Relaxed structures: Nb2CrFe3

Films of Nb2CrFe3 with (10-10) faces were cut to different thicknesses. Each has the bulk's composition, and bare surfaces. Indices refer to the conventional cell of the ordered crystal (P63/mmc). The in-plane lattice was held at the bulk's, and all atoms relaxed.

The (10-10) surface of Nb2CrFe3 (P63/mmc), 4.2 Å film, spin-polarized, relaxed in PBEsol:
12
Lattice="4.7935 0 0 0 7.6242 0 0 0 15.8432" pbc="T T F"
Nb 0 0.466 6.639
Fe 2.397 1.906 6.552
Nb 0 3.346 6.639
Fe 1.163 5.718 7.178
Fe 3.631 5.718 7.178
Cr 2.397 0 7.922
Cr 2.397 3.812 7.922
Fe 1.163 1.906 8.665
Fe 3.631 1.906 8.665
Nb 0 4.278 9.204
Nb 0 7.158 9.204
Fe 2.397 5.718 9.291

The (10-10) surface of Nb2CrFe3 (P63/mmc), 4.2 Å film, spin-polarized, relaxed in r2SCAN (doubtful):
12
Lattice="4.8892 0 0 0 7.983 0 0 0 15.8432" pbc="T T F"
Nb 0 0.541 6.72
Fe 2.445 1.996 6.679
Nb 0 3.45 6.72
Fe 1.186 5.987 7.041
Fe 3.704 5.987 7.041
Cr 2.445 0 7.922
Cr 2.445 3.992 7.922
Fe 1.186 1.996 8.802
Fe 3.704 1.996 8.802
Nb 0 4.533 9.124
Nb 0 7.442 9.124
Fe 2.445 5.987 9.164

The (10-10) surface of Nb2CrFe3 (P63/mmc), 8.3 Å film, spin-polarized, relaxed in PBEsol:
24
Lattice="4.7935 0 0 0 7.6242 0 0 0 19.9943" pbc="T T F"
Fe 2.397 1.906 6.542
Nb 0 0.494 6.651
Nb 0 3.318 6.651
Fe 1.137 5.718 7.257
Fe 3.657 5.718 7.257
Cr 2.397 3.823 7.827
Cr 2.397 7.613 7.827
Fe 1.171 1.906 8.642
Fe 3.622 1.906 8.642
Nb 0 4.283 9.329
Fe 2.397 5.718 9.34
Nb 0 7.154 9.329
Nb 2.397 0.471 10.666
Fe 0 1.906 10.654
Nb 2.397 3.341 10.666
Fe 1.225 5.718 11.352
Fe 3.568 5.718 11.352
Cr 0 0.011 12.168
Cr 0 3.801 12.168
Fe 1.26 1.906 12.737
Fe 3.533 1.906 12.737
Nb 2.397 4.306 13.343
Nb 2.397 7.13 13.343
Fe 0 5.718 13.452

The (10-10) surface of Nb2CrFe3 (P63/mmc), 8.3 Å film, spin-polarized, relaxed in r2SCAN (doubtful):
24
Lattice="4.8892 0 0 0 7.983 0 0 0 19.9943" pbc="T T F"
Fe 2.445 1.996 6.501
Nb 0 0.586 6.636
Nb 0 3.405 6.636
Fe 1.151 5.987 7.157
Fe 3.738 5.987 7.157
Cr 2.445 4.001 7.805
Cr 2.445 7.973 7.805
Fe 1.194 1.996 8.663
Fe 3.695 1.996 8.663
Nb 0 4.481 9.287
Fe 2.445 5.987 9.317
Nb 0 7.493 9.287
Nb 2.445 0.49 10.707
Fe 0 1.996 10.677
Nb 2.445 3.502 10.707
Fe 1.251 5.987 11.332
Fe 3.638 5.987 11.332
Cr 0 0.01 12.189
Cr 0 3.982 12.189
Fe 1.294 1.996 12.838
Fe 3.596 1.996 12.838
Nb 2.445 4.578 13.358
Nb 2.445 7.397 13.358
Fe 0 5.987 13.493

The (10-10) surface of Nb2CrFe3 (P63/mmc), 12.5 Å film, spin-polarized, relaxed in PBEsol:
36
Lattice="4.7935 0 0 0 7.6242 0 0 0 24.1455" pbc="T T F"
Fe 2.397 1.906 6.546
Nb 0 0.478 6.651
Nb 0 3.335 6.651
Fe 1.139 5.718 7.264
Fe 3.655 5.718 7.264
Cr 2.397 3.826 7.824
Cr 2.397 7.61 7.824
Fe 1.17 1.906 8.634
Fe 3.623 1.906 8.634
Nb 0 4.287 9.327
Fe 2.397 5.718 9.339
Nb 0 7.149 9.327
Fe 0 1.906 10.644
Nb 2.397 0.477 10.677
Nb 2.397 3.335 10.677
Fe 1.238 5.718 11.37
Fe 3.556 5.718 11.37
Cr 0 0 12.073
Cr 0 3.812 12.073
Fe 1.238 1.906 12.775
Fe 3.556 1.906 12.775
Nb 2.397 4.289 13.468
Fe 0 5.718 13.501
Nb 2.397 7.147 13.468
Nb 0 0.475 14.819
Fe 2.397 1.906 14.807
Nb 0 3.337 14.819
Fe 1.17 5.718 15.511
Fe 3.623 5.718 15.511
Cr 2.397 0.014 16.321
Cr 2.397 3.798 16.321
Fe 1.139 1.906 16.881
Fe 3.655 1.906 16.881
Nb 0 4.29 17.495
Nb 0 7.147 17.495
Fe 2.397 5.718 17.599

The (10-10) surface of Nb2CrFe3 (P63/mmc), 12.5 Å film, spin-polarized, relaxed in r2SCAN (doubtful):
36
Lattice="4.8892 0 0 0 7.983 0 0 0 24.1455" pbc="T T F"
Fe 2.445 1.996 6.434
Nb 0 0.589 6.587
Nb 0 3.402 6.587
Fe 1.156 5.987 7.113
Fe 3.733 5.987 7.113
Cr 2.445 0.003 7.757
Cr 2.445 3.988 7.757
Fe 1.194 1.996 8.618
Fe 3.695 1.996 8.618
Nb 0 4.486 9.246
Nb 0 7.488 9.246
Fe 2.445 5.987 9.276
Nb 2.445 0.476 10.662
Fe 0 1.996 10.657
Nb 2.445 3.515 10.662
Fe 1.251 5.987 11.341
Fe 3.638 5.987 11.341
Cr 0 0 12.073
Cr 0 3.992 12.073
Fe 1.251 1.996 12.805
Fe 3.638 1.996 12.805
Nb 2.445 4.468 13.484
Fe 0 5.987 13.489
Nb 2.445 7.507 13.484
Nb 0 0.495 14.899
Fe 2.445 1.996 14.869
Nb 0 3.497 14.899
Fe 1.194 5.987 15.527
Fe 3.695 5.987 15.527
Cr 2.445 3.995 16.388
Cr 2.445 7.98 16.388
Fe 1.156 1.996 17.032
Fe 3.733 1.996 17.032
Nb 0 4.581 17.559
Nb 0 7.394 17.559
Fe 2.445 5.987 17.712
